Relaxed structures: Fe3Co2Ni

In Fe3Co2Ni, every Ni atom was replaced by Mn, Pd or Pt. Each began in the structure of Fe3Co2Ni, and the atoms and the lattice relaxed within its symmetry.

Fe3Co2Pd (Cmmm), held on the lattice of Fe3Co2Ni, spin-polarized, relaxed in PBE (Quantum ESPRESSO):
{"group": "Cmmm", "cell": {"a": 3.927, "b": 11.78, "c": 2.986}, "sites": [["Co", "4j", 0, 0.336, 0.5], ["Fe", "2b", 0, 0.5, 0], ["Fe", "4i", 0, 0.1763, 0], ["Pd", "2d", 0, 0, 0.5]]}
